Relaxed structures: FePt4Ni3

One point defect at a time was put into FePt4Ni3: Ni vacancy (next to 2 Fe, 6 Ni and 4 Pt); Fe-on-Pt antisite (next to 4 Fe, 4 Ni and 4 Pt). The perfect cell has 32 atoms. Its lattice was held, and the atoms relaxed.

FePt4Ni3 (P4mm), spin-polarized, relaxed in r2SCAN:
{"group": "P4mm", "cell": {"a": 3.796, "c": 7.395}, "sites": [["Fe", "1a", 0, 0, 0.5136], ["Ni", "1b", 0.5, 0.5, 0.9863], ["Ni", "2c", 0, 0.5, 0.7498], ["Pt", "1a", 0, 0, 0.9789], ["Pt", "1b", 0.5, 0.5, 0.5196], ["Pt", "2c", 0, 0.5, 0.251]]}

A neutral Ni vacancy (next to 2 Fe, 6 Ni and 4 Pt) in FePt4Ni3 (P4mm), 32-atom cell, spin-polarized, relaxed in r2SCAN:
{"group": "Imm2", "cell": {"a": 7.591, "b": 7.591, "c": 14.791}, "sites": [["Fe", "4d", 0, 0.2475, 0.7456], ["Fe", "4d", 0, 0.2537, 0.2383], ["Ni", "2a", 0, 0, 0.1238], ["Ni", "2a", 0, 0, 0.6256], ["Ni", "2b", 0, 0.5, 0.6248], ["Ni", "4c", 0.2465, 0, 0.0058], ["Ni", "4c", 0.248, 0, 0.5083], ["Ni", "8e", 0.2448, 0.2553, 0.6245], ["Pt", "2a", 0, 0, 0.374], ["Pt", "2a", 0, 0, 0.8777], ["Pt", "2b", 0, 0.5, 0.3719], ["Pt", "2b", 0, 0.5, 0.8774], ["Pt", "4c", 0.2449, 0.5, 0.2369], ["Pt", "4c", 0.2495, 0, 0.2413], ["Pt", "4d", 0, 0.2509, 0.5091], ["Pt", "4d", 0, 0.2624, 0.0164], ["Pt", "8e", 0.2491, 0.2488, 0.8744]]}

A neutral Ni vacancy (next to 2 Fe, 6 Ni and 4 Pt) in FePt4Ni3 (P4mm), 32-atom cell, spin-polarized, relaxed in PBEsol:
{"group": "Imm2", "cell": {"a": 7.531, "b": 7.531, "c": 14.704}, "sites": [["Fe", "4d", 0, 0.248, 0.7441], ["Fe", "4d", 0, 0.2531, 0.2375], ["Ni", "2a", 0, 0, 0.1248], ["Ni", "2a", 0, 0, 0.6262], ["Ni", "2b", 0, 0.5, 0.6254], ["Ni", "4c", 0.2468, 0, 0.0062], ["Ni", "4c", 0.2482, 0, 0.5086], ["Ni", "8e", 0.2447, 0.2541, 0.6252], ["Pt", "2a", 0, 0, 0.3735], ["Pt", "2a", 0, 0, 0.8769], ["Pt", "2b", 0, 0.5, 0.3719], ["Pt", "2b", 0, 0.5, 0.8771], ["Pt", "4c", 0.2443, 0.5, 0.2371], ["Pt", "4c", 0.2496, 0.5, 0.7415], ["Pt", "4d", 0, 0.2509, 0.5088], ["Pt", "4d", 0, 0.2614, 0.0159], ["Pt", "8e", 0.2489, 0.2487, 0.8746]]}

A neutral Fe-on-Pt antisite (next to 4 Fe, 4 Ni and 4 Pt) in FePt4Ni3 (P4mm), 32-atom cell, spin-polarized, relaxed in r2SCAN:
{"group": "I4mm", "cell": {"a": 7.591, "c": 14.791}, "sites": [["Fe", "2a", 0, 0, 0.4972], ["Fe", "8c", 0.2497, 0.2497, 0.4934], ["Ni", "2a", 0, 0, 0.2568], ["Ni", "2a", 0, 0, 0.754], ["Ni", "4b", 0, 0.5, 0.2589], ["Ni", "8d", 0, 0.2346, 0.3772], ["Ni", "8d", 0, 0.2407, 0.8743], ["Pt", "2a", 0, 0, 0.9939], ["Pt", "4b", 0, 0.5, 0.4858], ["Pt", "8c", 0.2498, 0.2498, 0.7608], ["Pt", "8d", 0, 0.249, 0.621], ["Pt", "8d", 0, 0.2524, 0.1254]]}

A neutral Fe-on-Pt antisite (next to 4 Fe, 4 Ni and 4 Pt) in FePt4Ni3 (P4mm), 32-atom cell, spin-polarized, relaxed in PBEsol:
{"group": "I4mm", "cell": {"a": 7.531, "c": 14.704}, "sites": [["Fe", "2a", 0, 0, 0.4946], ["Fe", "8c", 0.2484, 0.2484, 0.4921], ["Ni", "2a", 0, 0, 0.2562], ["Ni", "2a", 0, 0, 0.7548], ["Ni", "4b", 0, 0.5, 0.2582], ["Ni", "8d", 0, 0.2397, 0.3784], ["Ni", "8d", 0, 0.2478, 0.8751], ["Pt", "2a", 0, 0, 0.9916], ["Pt", "4b", 0, 0.5, 0.4885], ["Pt", "8c", 0.2498, 0.2498, 0.2602], ["Pt", "8d", 0, 0.2481, 0.6217], ["Pt", "8d", 0, 0.2517, 0.1248]]}
